Relaxed structures: Hg3AsSe4I

Hydrostatic pressure was applied to Hg3AsSe4I. The atoms and the lattice relaxed at each pressure.

Hg3AsSe4I (P63mc), relaxed in PBEsol (VASP):
{"group": "P6_3mc", "cell": {"a": 7.742, "c": 9.902}, "sites": [["As", "2a", 0, 0, 0.233], ["Hg", "6c", 0.0053, 0.5026, 0.242], ["I", "2b", "1/3", "2/3", 0.5226], ["Se", "2b", "1/3", "2/3", 0.1036], ["Se", "6c", 0.1519, 0.3038, 0.8665]]}

Hg3AsSe4I (P63mc), at 1.5 GPa, relaxed in PBEsol (VASP):
{"group": "P6_3mc", "cell": {"a": 7.699, "c": 9.423}, "sites": [["As", "2a", 0, 0, 0.2268], ["Hg", "6c", 0.0063, 0.5031, 0.2432], ["I", "2b", "1/3", "2/3", 0.5185], ["Se", "2b", "1/3", "2/3", 0.0957], ["Se", "6c", 0.1505, 0.301, 0.8713]]}

Hg3AsSe4I (P63mc), at 3 GPa, relaxed in PBEsol (VASP):
{"group": "P6_3mc", "cell": {"a": 7.658, "c": 9.13}, "sites": [["As", "2a", 0, 0, 0.2221], ["Hg", "6c", 0.0065, 0.5033, 0.2436], ["I", "2b", "1/3", "2/3", 0.517], ["Se", "2b", "1/3", "2/3", 0.0906], ["Se", "6c", 0.1495, 0.299, 0.8747]]}

Hg3AsSe4I (P63mc), at 4.5 GPa, relaxed in PBEsol (VASP):
{"group": "P6_3mc", "cell": {"a": 7.62, "c": 8.917}, "sites": [["As", "2a", 0, 0, 0.2181], ["Hg", "6c", 0.0067, 0.5033, 0.2439], ["I", "2b", "1/3", "2/3", 0.5163], ["Se", "2b", "1/3", "2/3", 0.0868], ["Se", "6c", 0.1487, 0.2973, 0.8772]]}
